Crystal record: Zn7Se2S4Te (Cm)

This crystal was built from Zn7Se6Te (Imm2; itself made from ZnSe by substitution) by replacing 66.7% of the Se by S in an ordered pattern.

HSE06: hybrid DFT (our DFT code), gave the structure
r2SCAN: meta-GGA DFT (our DFT code), relaxed for itself
PET-OMAD-S: machine-learned potential, relaxed for itself

Computing times, on virtual CPUs of a shared AMD EPYC server
Method | k-points | One run
HSE06 (our DFT code) | 3×3×3 | 1.8 min on 2 CPUs
r2SCAN (our DFT code) | 6×6×6 | 2.7 min on 2 CPUs
HLE17 (VASP) | 6×6×6 | not given
r2SCAN+D3(BJ)-ATM (our DFT code) | 6×6×6 | 66 s on 2 CPUs
DD-PBE0 (our DFT code) | 3×3×3 | 76 s on 2 CPUs
PET-OMAD-S | n/a | under 1 s on 1 CPU
One run is the wall time to compute the 14-atom cell from scratch, at fixed geometry with those k-points, plus any analysis of its bands, orbitals and charges, which differs between methods. One run of DD-PBE0 (our DFT code) leaves out the run for its permittivity. Semilocal runs correct the energies, forces and stresses of HSE06 (our DFT code) for a coarse k-mesh, and a single run's time leaves them out.

Spin-orbit coupling is left out of the properties listed below, though the crystal holds Te. The formation energy's elemental references include the S8 molecule. The HSE06 k-mesh is coarse, which can put its gap about 0.1 eV off.

Monoclinic, Cm (No. 8), with a = 28.324 Å, b = 3.968 Å, c = 5.593 Å, β = 101.4°
Zn 2a (0.6442, 0, 0.636), 2a (0.0757, 0, 0.091), 2a (0.5001, 0, 0.454), 2a (0.9202, 0, 0.937), 2a (0.3591, 0, 0.375), 2a (0.7844, 0, 0.776), 2a (0.2163, 0, 0.231)
Se 2a (0.1457, 0, 0.895), 2a (0.2872, 0, 0.039)
S 2a (0.5744, 0, 0.322), 2a (0.4251, 0, 0.175), 2a (0.8547, 0, 0.606), 2a (0.7146, 0, 0.465)
Te 2a (0.9983, 0, 0.749)

Band gap (eV): HSE06 gives 1.95, r2SCAN gives 1.49
Formation energy (eV/atom): HSE06 gives −0.868, r2SCAN gives −0.865, PET-OMAD-S gives −0.699
Volume per atom (Å³): HSE06 gives 22.01, r2SCAN gives 21.60, PET-OMAD-S gives 21.20
Bulk modulus (GPa): PET-OMAD-S gives 67

In HSE06 the gap is direct. OptB88-vdW in the program VASP disagrees on the band gap, giving 0.83 eV. PBEsol in our DFT code disagrees on the band gap, giving 0.93 eV.

At 0 K, HSE06 finds no imaginary vibration at the zone centre. Its HSE06 energy of mixing from Zn7Se6Te and Zn7S6Te in the Imm2 structure is +5 meV/atom.